Tetragonal Co2NiPt2Cu from first principles

Co2NiPt2Cu was modelled from Co2Pt3Cu (P4/mmm) by replacing 33.3% of the Pt by Ni in an ordered pattern.

Method
We optimised the atoms and lattice with plane-wave r2SCAN, keeping the symmetry. For comparison we relaxed it with the hybrid HSE06 and PBEsol.

Computing times, on virtual CPUs of a shared AMD EPYC server
Method | k-points | One run
r2SCAN | 8×8×8 | 2.3 min on 2 CPUs
PBEsol | 8×8×8 | 2.6 min on 1 CPU
HSE06 | 8×8×8 | 1.9 min on 16 CPUs
PBEsol+DMFT (w2dynamics) | 10×10×10 | not given
One run is the wall time to compute the 12-atom cell from scratch, at fixed geometry with those k-points, plus any analysis of its bands, orbitals and charges, which differs between methods. DMFT's k-points and times are for primitive cells, which can have fewer atoms, and one run covers its bands and all the iterations of its loop.

r2SCAN tends to overstate a metal's moments. HSE06 tends to make a metal's bands too wide and its moments too large, so a GGA is often nearer to measurement. Bulk Co2NiPt2Cu was computed with parallel spins. At its relaxed geometry under PBEsol, the lower of two antiparallel starts ends within 15 meV per magnetic atom, so the true order is left open.

Structure
The crystal is tetragonal (I4/mmm). Its primitive cell in fractional coordinates:
a, b, c = 3.721, 3.721, 11.199 Å; α, β, γ = 99.56°, 99.56°, 90°
Co 0.087 0.087 0.1739
Co 0.587 0.587 0.1739
Co 0.413 0.413 0.8261
Co 0.913 0.913 0.8261
Cu 0.25 0.25 0.5
Cu 0.75 0.75 0.5
Pt 0 0.5 0
Pt 0.5 0 0
Pt 0.6678 0.1678 0.3355
Pt 0.3322 0.8322 0.6645
Ni 0.1658 0.6658 0.3316
Ni 0.8342 0.3342 0.6684

Properties
Formation energy (eV/atom): r2SCAN gives −0.112, HSE06 gives −0.340, PBEsol gives −0.066
Spin moment per atom (μB): r2SCAN gives 0.90, HSE06 gives 1.00, PBEsol gives 0.82
Volume per atom (Å³): r2SCAN gives 12.56, HSE06 gives 13.45, PBEsol gives 12.29
Bulk modulus (GPa): PBEsol gives 234

It has no band gap in r2SCAN. It has none in HSE06 either. Dynamical mean-field theory (PBEsol+DMFT in w2dynamics; U = 7.3 eV and J = 0.88 eV on Co d; U = 8.5 eV and J = 0.93 eV on Ni d) describes the paramagnet at 600 K. Such results depend on U and J. The paramagnet is a metal whose quasiparticles are damped, so its mass enhancement is rough. It has a mass enhancement of 3.0 and unscreened d moments of up to 1.4 μB.

Stability
At 0 K, r2SCAN finds no imaginary vibration at the zone centre.